Relaxed structures: MnTiVO4

In MnTiVO4, every Mn atom was replaced by Mg, Co or Cd. Each began in the structure of MnTiVO4, and the atoms and the lattice relaxed within its symmetry.

MnTiVO4 (Cm), spin-polarized, relaxed in r2SCAN (VASP):
{"group": "Cm", "cell": {"a": 10.553, "b": 2.967, "c": 5.419, "beta": 119.25}, "sites": [["Mn", "2a", 0.0593, 0, 0.9911], ["O", "2a", 0.0994, 0.5, 0.2708], ["O", "2a", 0.1009, 0, 0.6661], ["O", "2a", 0.3448, 0.5, 0.1376], ["O", "2a", 0.3813, 0, 0.6699], ["Ti", "2a", 0.4518, 0, 0.3892], ["V", "2a", 0.247, 0.5, 0.691]]}

MgTiVO4 (Cm), spin-polarized, not the ground state, relaxed in PBEsol (VASP):
{"group": "Cm", "cell": {"a": 10.507, "b": 2.902, "c": 5.211, "beta": 117.31}, "sites": [["Mg", "2a", 0.465, 0.5, 0.0159], ["O", "2a", 0.1187, 0.5, 0.3178], ["O", "2a", 0.1401, 0, 0.8802], ["O", "2a", 0.3914, 0, 0.733], ["O", "2a", 0.3982, 0.5, 0.3184], ["Ti", "2a", 0.0415, 0.5, 0.6043], ["V", "2a", 0.2606, 0, 0.3145]]}

CoTiVO4 (Cm), spin-polarized, relaxed in PBEsol (VASP):
{"group": "Cm", "cell": {"a": 10.477, "b": 2.878, "c": 4.941, "beta": 114.25}, "sites": [["Co", "2a", 0.0197, 0, 0.0071], ["O", "2a", 0.1018, 0, 0.6891], ["O", "2a", 0.1265, 0.5, 0.271], ["O", "2a", 0.3552, 0.5, 0.1233], ["O", "2a", 0.3686, 0, 0.6547], ["Ti", "2a", 0.4678, 0, 0.3846], ["V", "2a", 0.2448, 0.5, 0.686]]}

CdTiVO4 (Cm), spin-polarized, relaxed in PBEsol (VASP) (doubtful):
{"group": "Cm", "cell": {"a": 10.486, "b": 2.967, "c": 5.713, "beta": 122.15}, "sites": [["Cd", "2a", 0.407, 0.5, 0.9799], ["O", "2a", 0.1314, 0.5, 0.3571], ["O", "2a", 0.1707, 0, 0.879], ["O", "2a", 0.3982, 0.5, 0.3443], ["O", "2a", 0.4023, 0, 0.7042], ["Ti", "2a", 0.0547, 0.5, 0.6121], ["V", "2a", 0.2512, 0, 0.3077]]}

CdTiVO4 (Cm), held on the lattice of MnTiVO4, spin-polarized, relaxed in r2SCAN (VASP):
{"group": "Cm", "cell": {"a": 10.553, "b": 2.967, "c": 5.419, "beta": 119.23}, "sites": [["Cd", "2a", 0.0883, 0, 0.0153], ["O", "2a", 0.0977, 0.5, 0.2917], ["O", "2a", 0.0982, 0, 0.6484], ["O", "2a", 0.3352, 0.5, 0.1306], ["O", "2a", 0.3716, 0, 0.6527], ["Ti", "2a", 0.4442, 0, 0.3858], ["V", "2a", 0.2492, 0.5, 0.6914]]}

CdTiVO4 (Cm), held on the lattice of MnTiVO4, spin-polarized, relaxed in PBEsol (VASP) (doubtful):
{"group": "Cm", "cell": {"a": 10.358, "b": 2.926, "c": 5.316, "beta": 117.6}, "sites": [["Cd", "2a", 0.4201, 0.5, 0.9923], ["O", "2a", 0.128, 0.5, 0.3369], ["O", "2a", 0.164, 0, 0.8786], ["O", "2a", 0.3934, 0, 0.7003], ["O", "2a", 0.4014, 0.5, 0.3547], ["Ti", "2a", 0.0547, 0.5, 0.6144], ["V", "2a", 0.2539, 0, 0.3068]]}
